Relaxed structures: HfSnSi2O8

In HfSnSi2O8, one Si atom in 6 (site 2 of 2) was replaced by Al, Sb or Bi. All runs used one cell of 36 atoms, in which the atoms and the lattice relaxed.

Al substituting for Si (site 2 of 2) in HfSnSi2O8 (I-4m2), 1 in 6, spin-polarized, relaxed in PBEsol (VASP):
{"group": "I-4m2", "cell": {"a": 6.562, "c": 18.17}, "sites": [["Al", "2b", 0, 0, 0.5], ["Hf", "2c", 0, 0.5, 0.25], ["Hf", "4f", 0, 0.5, 0.5864], ["O", "8i", 0, 0.1856, 0.8924], ["O", "8i", 0, 0.1872, 0.2272], ["O", "8i", 0, 0.1927, 0.5652], ["O", "8i", 0, 0.3154, 0.6901], ["O", "8i", 0, 0.3161, 0.021], ["O", "8i", 0, 0.3181, 0.3553], ["Si", "2d", 0, 0.5, 0.75], ["Si", "4e", 0, 0, 0.1678], ["Si", "4f", 0, 0.5, 0.0825], ["Sn", "2a", 0, 0, 0], ["Sn", "4e", 0, 0, 0.336]]}

Sb substituting for Si (site 2 of 2) in HfSnSi2O8 (I-4m2), 1 in 6, relaxed in PBEsol (VASP):
{"group": "I-4m2", "cell": {"a": 6.614, "c": 18.501}, "sites": [["Hf", "2c", 0, 0.5, 0.25], ["Hf", "4f", 0, 0.5, 0.59], ["O", "8i", 0, 0.1859, 0.2266], ["O", "8i", 0, 0.1876, 0.8908], ["O", "8i", 0, 0.196, 0.575], ["O", "8i", 0, 0.3169, 0.6916], ["O", "8i", 0, 0.319, 0.3542], ["O", "8i", 0, 0.3205, 0.0206], ["Sb", "2b", 0, 0, 0.5], ["Si", "2d", 0, 0.5, 0.75], ["Si", "4e", 0, 0, 0.1666], ["Si", "4f", 0, 0.5, 0.0837], ["Sn", "2a", 0, 0, 0], ["Sn", "4e", 0, 0, 0.3266]]}

Bi substituting for Si (site 2 of 2) in HfSnSi2O8 (I-4m2), 1 in 6, spin-polarized, relaxed in PBEsol (VASP):
36
Lattice="-0.0784 -0.0378 6.5874 0.0784 6.5874 -0.0378 -9.2314 -3.3852 -3.1644" pbc="T T T"
O -6.515 -0.119 -2.013
O -7.594 2.719 -1.807
O -4.15 -0.041 -1.226
O -3.487 3.304 -1.237
Si -3.075 -0.023 0.005
O -1.934 1.174 -0.034
Si -4.574 3.22 0.019
Hf -1.504 3.242 -0.035
O -5.725 4.428 -0.011
O -1.931 5.313 0.013
Sn 0 6.505 0
O -8.169 -1.372 0.105
Sn -6.159 -0.045 0.101
O -5.747 2.041 0.05
O -8.136 1.071 0.198
Hf -7.783 3.171 0.21
O -3.378 3.159 1.14
O -4.183 0.051 1.217
O -1.078 3.29 2.036
O -0.522 0.041 2.128
O -6.571 -0.096 2.187
O -7.427 3.139 2.207
O -4.647 4.635 2.827
Sn -3.009 3.277 3.228
Si -1.583 -0.007 3.342
Hf -4.536 0.064 3.317
O -8.941 0.994 3.305
O -2.675 1.201 3.323
O -4.892 2.061 3.285
Si -0.012 3.244 3.287
O -8.832 -1.383 3.45
Si -7.745 -0.127 3.366
O -2.565 5.367 3.352
Bi -6.159 3.601 3.747
O -0.491 -0.025 4.549
O -1.153 3.206 4.485
